Relaxed structures: GeC

One point defect at a time was put into GeC: C vacancy (site 3 of 5); Ge vacancy (site 3 of 5); Ge vacancy (site 4 of 5). The perfect cell has 30 atoms. Its lattice was held, and the atoms relaxed.

GeC (P3m1), relaxed in PBEsol:
{"group": "P3m1", "cell": {"a": 3.224, "c": 13.204}, "sites": [["C", "1a", 0, 0, 0.5494], ["C", "1a", 0, 0, 0.9505], ["C", "1b", "1/3", "2/3", 0.1502], ["C", "1b", "1/3", "2/3", 0.7499], ["C", "1c", "2/3", "1/3", 0.3499], ["Ge", "1a", 0, 0, 0.3997], ["Ge", "1a", 0, 0, 0.8002], ["Ge", "1b", "1/3", "2/3", 0.0005], ["Ge", "1b", "1/3", "2/3", 0.5997], ["Ge", "1c", "2/3", "1/3", 0.2001]]}

A neutral C vacancy (site 3 of 5) in GeC (P3m1), 30-atom cell, relaxed in PBEsol:
{"group": "P31m", "cell": {"a": 5.584, "c": 13.204}, "sites": [["C", "1a", 0, 0, 0.7498], ["C", "2b", "1/3", "2/3", 0.1502], ["C", "2b", "1/3", "2/3", 0.7505], ["C", "3c", 0, 0.3338, 0.5492], ["C", "3c", 0, 0.334, 0.9514], ["C", "3c", 0, 0.6679, 0.3493], ["Ge", "1a", 0, 0, 0.0047], ["Ge", "1a", 0, 0, 0.5993], ["Ge", "2b", "1/3", "2/3", 0.0009], ["Ge", "2b", "1/3", "2/3", 0.5998], ["Ge", "3c", 0, 0.3325, 0.8006], ["Ge", "3c", 0, 0.3332, 0.3989], ["Ge", "3c", 0, 0.6801, 0.1983]]}

A neutral Ge vacancy (site 3 of 5) in GeC (P3m1), 30-atom cell, spin-polarized, relaxed in PBEsol:
{"group": "P31m", "cell": {"a": 5.584, "c": 13.204}, "sites": [["C", "1a", 0, 0, 0.1631], ["C", "1a", 0, 0, 0.7511], ["C", "2b", "1/3", "2/3", 0.1515], ["C", "2b", "1/3", "2/3", 0.7479], ["C", "3c", 0, 0.3328, 0.549], ["C", "3c", 0, 0.3697, 0.9454], ["C", "3c", 0, 0.6655, 0.3504], ["Ge", "1a", 0, 0, 0.6], ["Ge", "2b", "1/3", "2/3", 0.0037], ["Ge", "2b", "1/3", "2/3", 0.5985], ["Ge", "3c", 0, 0.3322, 0.3994], ["Ge", "3c", 0, 0.3351, 0.8002], ["Ge", "3c", 0, 0.6665, 0.1995]]}

A neutral Ge vacancy (site 4 of 5) in GeC (P3m1), 30-atom cell, spin-polarized, relaxed in PBEsol:
{"group": "P31m", "cell": {"a": 5.584, "c": 13.204}, "sites": [["C", "1a", 0, 0, 0.3625], ["C", "2b", "1/3", "2/3", 0.3511], ["C", "3c", 0, 0.3335, 0.7494], ["C", "3c", 0, 0.3636, 0.146], ["C", "3c", 0, 0.6657, 0.5498], ["C", "3c", 0, 0.6676, 0.9494], ["Ge", "2b", "1/3", "2/3", 0.2031], ["Ge", "3c", 0, 0.3315, 0.0009], ["Ge", "3c", 0, 0.3327, 0.5991], ["Ge", "3c", 0, 0.6665, 0.399], ["Ge", "3c", 0, 0.667, 0.7994]]}
